Relaxed structures: Sn3Si5

A uniaxial stress strained Sn3Si5 along [100]. Positive strain is tensile. The atoms and the rest of the lattice relaxed, so that the only stress is the imposed one.

Sn3Si5 (C2/c), -1.2% uniaxial strain along [100], relaxed in PBE (VASP):
{"group": "C2/c", "cell": {"a": 8.262, "b": 11.83, "c": 9.327, "beta": 116.23}, "sites": [["Si", "4e", 0, 0.2011, 0.25], ["Si", "8f", 0.1125, 0.4362, 0.0068], ["Si", "8f", 0.2256, 0.3167, 0.2348], ["Sn", "4e", 0, 0.3078, 0.75], ["Sn", "8f", 0.1395, 0.0676, 0.4994]]}

Sn3Si5 (C2/c), -2.4% uniaxial strain along [100], relaxed in PBE (VASP):
{"group": "C2/c", "cell": {"a": 8.162, "b": 11.884, "c": 9.309, "beta": 115.95}, "sites": [["Si", "4e", 0, 0.201, 0.25], ["Si", "8f", 0.1126, 0.436, 0.0067], ["Si", "8f", 0.2259, 0.3171, 0.2346], ["Sn", "4e", 0, 0.3084, 0.75], ["Sn", "8f", 0.1393, 0.0683, 0.4994]]}

Sn3Si5 (C2/c), -3.6% uniaxial strain along [100], relaxed in PBE (VASP):
{"group": "C2/c", "cell": {"a": 8.061, "b": 11.938, "c": 9.291, "beta": 115.66}, "sites": [["Si", "4e", 0, 0.2009, 0.25], ["Si", "8f", 0.1129, 0.4359, 0.0066], ["Si", "8f", 0.2262, 0.3176, 0.2344], ["Sn", "4e", 0, 0.3091, 0.75], ["Sn", "8f", 0.139, 0.0692, 0.4994]]}

Sn3Si5 (C2/c), -3.6% uniaxial strain along [100], other dimensions held, relaxed in PBE (VASP):
{"group": "C2/c", "cell": {"a": 8.061, "b": 11.776, "c": 9.279, "beta": 115.69}, "sites": [["Si", "4e", 0, 0.2005, 0.25], ["Si", "8f", 0.1127, 0.4356, 0.0065], ["Si", "8f", 0.2261, 0.3174, 0.2344], ["Sn", "4e", 0, 0.3089, 0.75], ["Sn", "8f", 0.1394, 0.069, 0.4996]]}
